Relaxed structures: LiGaSiO4

One point defect at a time was put into LiGaSiO4: O vacancy (4-fold site); Li vacancy; H interstitial. The perfect cell has 28 atoms. Its lattice was held, and the atoms relaxed.

A neutral O vacancy (4-fold site) in LiGaSiO4 (C2/m), 28-atom cell, relaxed in r2SCAN (VASP):
27
Lattice="0 -5.6437 0 -4.908 2.8219 0.022 0.0263 0 -9.5075" pbc="T T T"
Si -3.122 0 -9.191
O -1.623 0 -8.554
O -3.941 -1.261 -8.424
O -3.941 1.261 -8.424
Ga -0.173 -2.822 -7.333
Li -2.576 -1.357 -6.998
Li -2.576 1.357 -6.998
O -3.434 0 -6.055
O -0.921 -4.081 -5.89
O -0.921 -1.563 -5.89
O -3.197 -2.822 -5.7
Si -1.678 -2.822 -5.076
Ga -0.017 0 -4.782
Si -3.265 0 -4.462
O -1.742 0 -3.871
O -4.053 -1.262 -3.677
O -4.053 1.262 -3.677
O -1.585 -2.822 -3.471
Li -2.421 -4.215 -2.334
Li -2.421 -1.429 -2.334
Ga -4.887 0 -2.347
O -3.249 0 -1.288
O -0.782 -4.08 -1.048
O -0.782 -1.564 -1.048
O -3.05 -2.822 -0.836
Si -1.54 -2.822 -0.147
Ga -4.824 -2.822 -0.007

A neutral O vacancy (4-fold site) in LiGaSiO4 (C2/m), 28-atom cell, relaxed in PBEsol (VASP):
27
Lattice="0 -5.6482 0 -4.9124 2.8241 0.019 0.0203 0 -9.54" pbc="T T T"
Si -3.137 0 -9.236
O -1.631 0 -8.585
O -3.955 -1.267 -8.455
O -3.955 1.267 -8.455
Ga -0.162 -2.824 -7.343
Li -2.558 -1.355 -7.039
Li -2.558 1.355 -7.039
O -3.437 0 -6.092
O -0.922 -4.088 -5.908
O -0.922 -1.56 -5.908
O -3.209 -2.824 -5.718
Si -1.685 -2.824 -5.083
Ga -0.021 0 -4.796
Si -3.275 0 -4.487
O -1.743 0 -3.887
O -4.065 -1.267 -3.691
O -4.065 1.267 -3.691
O -1.595 -2.824 -3.468
Ga -4.897 0 -2.354
Li -2.427 -4.212 -2.342
Li -2.427 -1.436 -2.342
O -3.251 0 -1.311
O -0.786 -4.085 -1.048
O -0.786 -1.563 -1.048
O -3.061 -2.824 -0.84
Si -1.546 -2.824 -0.129
Ga -4.833 -2.824 -0.014

A neutral Li vacancy in LiGaSiO4 (C2/m), 28-atom cell, spin-polarized, relaxed in r2SCAN (VASP):
27
Lattice="0 -5.6437 0 -4.908 2.8219 0.022 0.0263 0 -9.5075" pbc="T T T"
Si -3.187 -0.051 -9.173
O -1.659 0.023 -8.604
O -4.044 -1.279 -8.45
O -3.993 1.221 -8.424
O -1.545 -2.887 -8.221
Ga 0.02 -2.822 -7.131
Li -2.434 1.411 -7.12
O -3.324 0.065 -6.018
O -0.876 -4.043 -5.815
O -0.825 -1.543 -5.789
O -3.21 -2.845 -5.635
Si -1.682 -2.771 -5.067
Ga -0.024 0.02 -4.752
Si -3.234 0.028 -4.422
O -1.725 0.017 -3.804
O -4.036 -1.243 -3.672
O -4.034 1.269 -3.624
O -1.597 -2.801 -3.457
Ga 0.007 -2.822 -2.377
Li -2.447 -1.411 -2.366
Li -2.447 1.411 -2.366
O -3.298 -0.021 -1.274
O -0.86 -4.091 -1.108
O -0.859 -1.579 -1.059
O -3.169 -2.839 -0.928
Si -1.661 -2.85 -0.31
Ga -4.871 -2.842 0.021

A neutral Li vacancy in LiGaSiO4 (C2/m), 28-atom cell, spin-polarized, relaxed in PBEsol (VASP):
27
Lattice="0 -5.6482 0 -4.9124 2.8241 0.019 0.0203 0 -9.54" pbc="T T T"
Ga -4.857 2.804 -9.517
Si -3.191 -0.053 -9.216
O -1.659 0.024 -8.641
O -4.057 -1.283 -8.484
O -4.002 1.225 -8.458
O -1.557 -2.877 -8.23
Ga 0.015 -2.824 -7.155
Li -2.441 1.412 -7.146
O -3.325 0.053 -6.061
O -0.88 -4.049 -5.834
O -0.825 -1.541 -5.807
O -3.223 -2.848 -5.65
Si -1.691 -2.771 -5.075
Ga -0.025 0.02 -4.774
Si -3.244 0.026 -4.455
O -1.727 0.015 -3.825
O -4.046 -1.248 -3.687
O -4.043 1.272 -3.64
O -1.605 -2.804 -3.455
Ga 0.005 -2.824 -2.385
Li -2.451 -1.412 -2.376
Li -2.451 1.412 -2.376
O -3.297 -0.02 -1.296
O -0.86 -4.096 -1.111
O -0.856 -1.576 -1.064
O -3.175 -2.839 -0.926
Si -1.658 -2.85 -0.296

A neutral H interstitial in LiGaSiO4 (C2/m), 28-atom cell, relaxed in r2SCAN (VASP):
29
Lattice="0 -5.6437 0 -4.908 2.8219 0.022 0.0263 0 -9.5075" pbc="T T T"
Ga -4.87 -2.743 -9.465
Si -3.196 0.085 -9.126
O -1.684 0.137 -8.514
O -3.973 -1.191 -8.36
O -4.012 1.325 -8.344
O -1.575 -2.713 -8.175
Li -2.037 -1.102 -7.185
Li -2.449 -4.103 -7.131
Ga -4.875 0.01 -7.089
H -3.405 -1.862 -5.958
O -3.276 -0.059 -5.931
O -0.892 -4.05 -5.814
O -0.814 -1.535 -5.785
O -3.105 -2.771 -5.739
Si -1.579 -2.782 -5.026
Ga -0.124 0.012 -4.523
Si -3.258 0.039 -4.311
O -4.066 -1.207 -3.566
O -1.805 0.043 -3.618
O -4.049 1.304 -3.583
O -1.612 -2.772 -3.434
Li -2.474 -4.168 -2.302
Ga -0.006 -2.763 -2.297
Li -2.478 -1.357 -2.3
O -3.308 0.07 -1.208
O -0.873 -4.001 -1.018
O -0.879 -1.489 -1.024
O -3.184 -2.76 -0.901
Si -1.689 -2.745 -0.266

A neutral H interstitial in LiGaSiO4 (C2/m), 28-atom cell, relaxed in PBEsol (VASP):
29
Lattice="0 -5.6482 0 -4.9124 2.8241 0.019 0.0203 0 -9.54" pbc="T T T"
Ga -4.883 -2.744 -9.506
Si -3.212 0.088 -9.171
O -1.691 0.152 -8.553
O -3.986 -1.2 -8.399
O -4.032 1.328 -8.375
O -1.594 -2.71 -8.191
Li -2.479 -4.093 -7.159
Li -2.011 -1.083 -7.215
Ga -4.89 -0.011 -7.122
H -3.371 -1.792 -5.954
O -3.278 -0.093 -5.965
O -0.906 -4.075 -5.83
O -0.801 -1.54 -5.799
O -3.128 -2.747 -5.739
Si -1.584 -2.79 -5.032
Ga -0.12 0.008 -4.552
Si -3.263 0.032 -4.332
O -4.084 -1.219 -3.585
O -1.799 0.031 -3.637
O -4.053 1.312 -3.606
O -1.62 -2.779 -3.429
Li -2.464 -4.186 -2.309
Ga -0.01 -2.763 -2.304
Li -2.491 -1.368 -2.304
O -3.309 0.069 -1.232
O -0.872 -4.009 -1.025
O -0.882 -1.486 -1.029
O -3.194 -2.769 -0.91
Si -1.693 -2.749 -0.261
